Relaxed structures: Pb2ZrTiO6

Biaxial strain was applied to Pb2ZrTiO6 in the (100) plane. Positive strain is tensile. Indices refer to the conventional cell of the ordered crystal (P4mm). On the tetragonal axes of the simpler crystal in which Ti and Zr aren't told apart, (100) is of the type {110}. The atoms and the rest of the lattice relaxed, so that the only stress is the imposed one.

Pb2ZrTiO6 (P4mm), relaxed in rev-vdW-DF2 (CP2K):
{"group": "P4mm", "cell": {"a": 5.697, "c": 4.291}, "sites": [["O", "1a", 0, 0, 0.0686], ["O", "1b", 0.5, 0.5, 0.0309], ["O", "4d", 0.2418, 0.2418, 0.5654], ["Pb", "2c", 0, 0.5, 0.9391], ["Ti", "1a", 0, 0, 0.4792], ["Zr", "1b", 0.5, 0.5, 0.4958]]}

Pb2ZrTiO6 (P4mm), -1% biaxial strain in the (100) plane, relaxed in PBEsol (VASP):
{"group": "Pmm2", "cell": {"a": 5.578, "b": 5.673, "c": 4.221}, "sites": [["O", "1a", 0, 0, 0.9371], ["O", "1d", 0.5, 0.5, 0.975], ["O", "4i", 0.2418, 0.2413, 0.431], ["Pb", "1b", 0, 0.5, 0.0626], ["Pb", "1c", 0.5, 0, 0.0631], ["Ti", "1a", 0, 0, 0.5193], ["Zr", "1d", 0.5, 0.5, 0.505]]}

Pb2ZrTiO6 (P4mm), -1% biaxial strain in the (100) plane, relaxed in rev-vdW-DF2 (CP2K):
{"group": "Pmm2", "cell": {"a": 5.639, "b": 5.732, "c": 4.248}, "sites": [["O", "1a", 0, 0, 0.9366], ["O", "1d", 0.5, 0.5, 0.9713], ["O", "4i", 0.2419, 0.2414, 0.4362], ["Pb", "1b", 0, 0.5, 0.0554], ["Pb", "1c", 0.5, 0, 0.0563], ["Ti", "1a", 0, 0, 0.5202], ["Zr", "1d", 0.5, 0.5, 0.5012]]}

Pb2ZrTiO6 (P4mm), -2% biaxial strain in the (100) plane, relaxed in PBEsol (VASP):
{"group": "Pmm2", "cell": {"a": 5.522, "b": 5.715, "c": 4.179}, "sites": [["O", "1a", 0, 0, 0.9414], ["O", "1d", 0.5, 0.5, 0.9769], ["O", "4i", 0.2419, 0.241, 0.4325], ["Pb", "1b", 0, 0.5, 0.058], ["Pb", "1c", 0.5, 0, 0.059], ["Ti", "1a", 0, 0, 0.5182], ["Zr", "1d", 0.5, 0.5, 0.5027]]}

Pb2ZrTiO6 (P4mm), -2% biaxial strain in the (100) plane, relaxed in rev-vdW-DF2 (CP2K):
{"group": "Pmm2", "cell": {"a": 5.582, "b": 5.771, "c": 4.205}, "sites": [["O", "1a", 0, 0, 0.941], ["O", "1d", 0.5, 0.5, 0.9731], ["O", "4i", 0.242, 0.2412, 0.4382], ["Pb", "1b", 0, 0.5, 0.0498], ["Pb", "1c", 0.5, 0, 0.0518], ["Ti", "1a", 0, 0, 0.519], ["Zr", "1d", 0.5, 0.5, 0.4984]]}

Pb2ZrTiO6 (P4mm), -3% biaxial strain in the (100) plane, relaxed in PBEsol (VASP):
{"group": "Pmm2", "cell": {"a": 5.465, "b": 5.758, "c": 4.136}, "sites": [["O", "1a", 0, 0, 0.9457], ["O", "1d", 0.5, 0.5, 0.9784], ["O", "4i", 0.2422, 0.2407, 0.4341], ["Pb", "1b", 0, 0.5, 0.0532], ["Pb", "1c", 0.5, 0, 0.0548], ["Ti", "1a", 0, 0, 0.5168], ["Zr", "1d", 0.5, 0.5, 0.5006]]}

Pb2ZrTiO6 (P4mm), -3% biaxial strain in the (100) plane, relaxed in rev-vdW-DF2 (CP2K):
{"group": "Pmm2", "cell": {"a": 5.526, "b": 5.811, "c": 4.162}, "sites": [["O", "1a", 0, 0, 0.9454], ["O", "1d", 0.5, 0.5, 0.9747], ["O", "4i", 0.2421, 0.2409, 0.44], ["Pb", "1b", 0, 0.5, 0.0444], ["Pb", "1c", 0.5, 0, 0.0478], ["Ti", "1a", 0, 0, 0.5177], ["Zr", "1d", 0.5, 0.5, 0.4961]]}

Pb2ZrTiO6 (P4mm), -3% biaxial strain in the (100) plane, other dimensions held, relaxed in PBEsol (VASP):
{"group": "Pmm2", "cell": {"a": 5.465, "b": 5.634, "c": 4.136}, "sites": [["O", "1a", 0, 0, 0.9484], ["O", "1d", 0.5, 0.5, 0.9812], ["O", "4i", 0.2417, 0.2408, 0.4333], ["Pb", "1b", 0, 0.5, 0.0495], ["Pb", "1c", 0.5, 0, 0.0501], ["Ti", "1a", 0, 0, 0.5189], ["Zr", "1d", 0.5, 0.5, 0.5045]]}

Pb2ZrTiO6 (P4mm), -3% biaxial strain in the (100) plane, other dimensions held, relaxed in rev-vdW-DF2 (CP2K):
{"group": "Pmm2", "cell": {"a": 5.526, "b": 5.696, "c": 4.162}, "sites": [["O", "1a", 0, 0, 0.9475], ["O", "1d", 0.5, 0.5, 0.9766], ["O", "4i", 0.2418, 0.241, 0.4399], ["Pb", "1b", 0, 0.5, 0.0414], ["Pb", "1c", 0.5, 0, 0.0432], ["Ti", "1a", 0, 0, 0.519], ["Zr", "1d", 0.5, 0.5, 0.4986]]}
